Computed properties of La4HfTi2O12 (R-3)

This crystal was modelled from La4Ti3O12 (R-3) by replacing 33.3% of the Ti by Hf in an ordered pattern.

How was it computed?
HSE06: hybrid DFT (VASP), gave the structure
r2SCAN: meta-GGA DFT (VASP), relaxed for itself
PBEsol+U: local-orbital DFT (SIESTA; U = 3 eV on Ti 3d), at the HSE06 geometry
MACE-MPA-0: machine-learned potential, relaxed for itself

Computing times, on virtual CPUs of a shared Intel Xeon server
Method | k-points | One run
HSE06 (VASP) | 3×3×3 | not given
r2SCAN (VASP) | 5×5×5 | not given
PBEsol+U (SIESTA) | 5×5×5 | 2.1 min on 4 CPUs
r2SCAN+rVV10 (VASP) | 5×5×5 | not given
TASK (VASP) | 5×5×5 | not given
DSH (VASP) | 3×3×3 | not given
MACE-MPA-0 | n/a | under 1 s on 1 CPU
One run is the wall time to compute the 19-atom cell from scratch, at fixed geometry with those k-points, plus any analysis of its bands, orbitals and charges, which differs between methods. One run of DSH (VASP) leaves out the run for its permittivity. Semilocal runs correct the energies, forces and stresses of HSE06 (VASP) for a coarse k-mesh, and a single run's time leaves them out.

The HSE06 k-mesh is coarse, which can put its gap about 0.05 eV off.

What does the calculation predict?
Property | Method and value
Band gap (eV) | HSE06 gives 5.06, r2SCAN gives 3.83, PBEsol+U gives 3.63
Formation energy (eV/atom) | HSE06 gives −3.590, r2SCAN gives −3.759, MACE-MPA-0 gives −3.554
Volume per atom (Å³) | HSE06 gives 12.68, r2SCAN gives 12.78, MACE-MPA-0 gives 12.98
Bulk modulus (GPa) | MACE-MPA-0 gives 155
Harmonic-mean hole mass (m_e) | r2SCAN gives 1.28

In HSE06 the gap is direct; the valence edge is mainly O p; the conduction edge is mainly Ti d.

What is known of its stability?
At 0 K, MACE-MPA-0 finds no imaginary vibration in a supercell of 76 atoms. Its HSE06 energy of mixing from La4Ti3O12 and La4Hf3O12 in the R-3 structure is +11 meV/atom.

Where are the atoms?
Trigonal, R-3 (No. 148, hexagonal axes), with a = 5.617 Å, c = 26.459 Å
O 18f (0.2415, 0.3426, 0.0427), 18f (0.4260, 0.0034, 0.1224)
Hf 3a (0, 0, 0)
Ti 6c (0, 0, 0.4247)
La 6c (0, 0, 0.1364), 6c (0, 0, 0.2846)

La has 6 O at 2.41 to 2.58 Å; Hf has 6 O at 2.05 Å; Ti has 6 O at 1.88 to 2.07 Å.